Relaxed structures: Ca2ZrSnN4

Hydrostatic pressure was applied to Ca2ZrSnN4. The atoms and the lattice relaxed at each pressure.

Ca2ZrSnN4 (P2/m), relaxed in vdW-DF-cx (VASP):
{"group": "P2/m", "cell": {"a": 5.739, "b": 3.289, "c": 5.91, "beta": 109.87}, "sites": [["Ca", "1a", 0, 0, 0], ["Ca", "1e", 0.5, 0.5, 0], ["N", "2m", 0.2308, 0, 0.7229], ["N", "2n", 0.2604, 0.5, 0.2816], ["Sn", "1g", 0.5, 0, 0.5], ["Zr", "1f", 0, 0.5, 0.5]]}

Ca2ZrSnN4 (P2/m), relaxed in HSE12s (our DFT code):
{"group": "P2/m", "cell": {"a": 5.709, "b": 3.274, "c": 5.912, "beta": 109.66}, "sites": [["Ca", "1a", 0, 0, 0], ["Ca", "1e", 0.5, 0.5, 0], ["N", "2m", 0.2317, 0, 0.7191], ["N", "2n", 0.2642, 0.5, 0.2861], ["Sn", "1g", 0.5, 0, 0.5], ["Zr", "1f", 0, 0.5, 0.5]]}

Ca2ZrSnN4 (P2/m), at 2 GPa, relaxed in HSE06 (our DFT code):
{"group": "P2/m", "cell": {"a": 5.706, "b": 3.272, "c": 5.902, "beta": 109.71}, "sites": [["Ca", "1a", 0, 0, 0], ["Ca", "1e", 0.5, 0.5, 0], ["N", "2m", 0.2315, 0, 0.7202], ["N", "2n", 0.2634, 0.5, 0.2849], ["Sn", "1g", 0.5, 0, 0.5], ["Zr", "1f", 0, 0.5, 0.5]]}

Ca2ZrSnN4 (P2/m), at 2 GPa, relaxed in PBEsol (our DFT code):
{"group": "P2/m", "cell": {"a": 5.705, "b": 3.268, "c": 5.878, "beta": 109.91}, "sites": [["Ca", "1a", 0, 0, 0], ["Ca", "1e", 0.5, 0.5, 0], ["N", "2m", 0.2306, 0, 0.723], ["N", "2n", 0.2611, 0.5, 0.2823], ["Sn", "1g", 0.5, 0, 0.5], ["Zr", "1f", 0, 0.5, 0.5]]}

Ca2ZrSnN4 (P2/m), at 2 GPa, relaxed in r2SCAN (our DFT code):
{"group": "P2/m", "cell": {"a": 5.728, "b": 3.284, "c": 5.91, "beta": 109.76}, "sites": [["Ca", "1a", 0, 0, 0], ["Ca", "1e", 0.5, 0.5, 0], ["N", "2m", 0.2318, 0, 0.7213], ["N", "2n", 0.2626, 0.5, 0.2838], ["Sn", "1g", 0.5, 0, 0.5], ["Zr", "1f", 0, 0.5, 0.5]]}

Ca2ZrSnN4 (P2/m), at 2 GPa, relaxed in HSE12s (our DFT code):
{"group": "P2/m", "cell": {"a": 5.686, "b": 3.264, "c": 5.887, "beta": 109.63}, "sites": [["Ca", "1a", 0, 0, 0], ["Ca", "1e", 0.5, 0.5, 0], ["N", "2m", 0.2322, 0, 0.7195], ["N", "2n", 0.264, 0.5, 0.2855], ["Sn", "1g", 0.5, 0, 0.5], ["Zr", "1f", 0, 0.5, 0.5]]}

Ca2ZrSnN4 (P2/m), at 4 GPa, relaxed in HSE06 (our DFT code):
{"group": "P2/m", "cell": {"a": 5.683, "b": 3.262, "c": 5.878, "beta": 109.68}, "sites": [["Ca", "1a", 0, 0, 0], ["Ca", "1e", 0.5, 0.5, 0], ["N", "2m", 0.232, 0, 0.7206], ["N", "2n", 0.2632, 0.5, 0.2843], ["Sn", "1g", 0.5, 0, 0.5], ["Zr", "1f", 0, 0.5, 0.5]]}

Ca2ZrSnN4 (P2/m), at 4 GPa, relaxed in PBEsol (our DFT code):
{"group": "P2/m", "cell": {"a": 5.681, "b": 3.258, "c": 5.853, "beta": 109.88}, "sites": [["Ca", "1a", 0, 0, 0], ["Ca", "1e", 0.5, 0.5, 0], ["N", "2m", 0.2311, 0, 0.7234], ["N", "2n", 0.2609, 0.5, 0.2816], ["Sn", "1g", 0.5, 0, 0.5], ["Zr", "1f", 0, 0.5, 0.5]]}

Ca2ZrSnN4 (P2/m), at 4 GPa, relaxed in r2SCAN (our DFT code):
{"group": "P2/m", "cell": {"a": 5.704, "b": 3.273, "c": 5.885, "beta": 109.73}, "sites": [["Ca", "1a", 0, 0, 0], ["Ca", "1e", 0.5, 0.5, 0], ["N", "2m", 0.2323, 0, 0.7217], ["N", "2n", 0.2624, 0.5, 0.2831], ["Sn", "1g", 0.5, 0, 0.5], ["Zr", "1f", 0, 0.5, 0.5]]}

Ca2ZrSnN4 (P2/m), at 4 GPa, relaxed in HSE12s (our DFT code):
{"group": "P2/m", "cell": {"a": 5.663, "b": 3.254, "c": 5.864, "beta": 109.6}, "sites": [["Ca", "1a", 0, 0, 0], ["Ca", "1e", 0.5, 0.5, 0], ["N", "2m", 0.2326, 0, 0.7199], ["N", "2n", 0.2637, 0.5, 0.2848], ["Sn", "1g", 0.5, 0, 0.5], ["Zr", "1f", 0, 0.5, 0.5]]}

Ca2ZrSnN4 (P2/m), at 6 GPa, relaxed in HSE06 (our DFT code):
{"group": "P2/m", "cell": {"a": 5.661, "b": 3.252, "c": 5.855, "beta": 109.66}, "sites": [["Ca", "1a", 0, 0, 0], ["Ca", "1e", 0.5, 0.5, 0], ["N", "2m", 0.2324, 0, 0.721], ["N", "2n", 0.263, 0.5, 0.2836], ["Sn", "1g", 0.5, 0, 0.5], ["Zr", "1f", 0, 0.5, 0.5]]}

Ca2ZrSnN4 (P2/m), at 6 GPa, relaxed in PBEsol (our DFT code):
{"group": "P2/m", "cell": {"a": 5.658, "b": 3.248, "c": 5.83, "beta": 109.85}, "sites": [["Ca", "1a", 0, 0, 0], ["Ca", "1e", 0.5, 0.5, 0], ["N", "2m", 0.2316, 0, 0.7238], ["N", "2n", 0.2608, 0.5, 0.281], ["Sn", "1g", 0.5, 0, 0.5], ["Zr", "1f", 0, 0.5, 0.5]]}

Ca2ZrSnN4 (P2/m), at 6 GPa, relaxed in r2SCAN (our DFT code):
{"group": "P2/m", "cell": {"a": 5.681, "b": 3.263, "c": 5.862, "beta": 109.71}, "sites": [["Ca", "1a", 0, 0, 0], ["Ca", "1e", 0.5, 0.5, 0], ["N", "2m", 0.2327, 0, 0.7221], ["N", "2n", 0.2622, 0.5, 0.2825], ["Sn", "1g", 0.5, 0, 0.5], ["Zr", "1f", 0, 0.5, 0.5]]}

Ca2ZrSnN4 (P2/m), at 6 GPa, relaxed in vdW-DF-cx (VASP):
{"group": "P2/m", "cell": {"a": 5.667, "b": 3.257, "c": 5.836, "beta": 109.79}, "sites": [["Ca", "1a", 0, 0, 0], ["Ca", "1e", 0.5, 0.5, 0], ["N", "2m", 0.2322, 0, 0.7242], ["N", "2n", 0.2599, 0.5, 0.2797], ["Sn", "1g", 0.5, 0, 0.5], ["Zr", "1f", 0, 0.5, 0.5]]}

Ca2ZrSnN4 (P2/m), at 6 GPa, relaxed in HSE12s (our DFT code):
{"group": "P2/m", "cell": {"a": 5.642, "b": 3.244, "c": 5.842, "beta": 109.58}, "sites": [["Ca", "1a", 0, 0, 0], ["Ca", "1e", 0.5, 0.5, 0], ["N", "2m", 0.233, 0, 0.7203], ["N", "2n", 0.2635, 0.5, 0.2842], ["Sn", "1g", 0.5, 0, 0.5], ["Zr", "1f", 0, 0.5, 0.5]]}
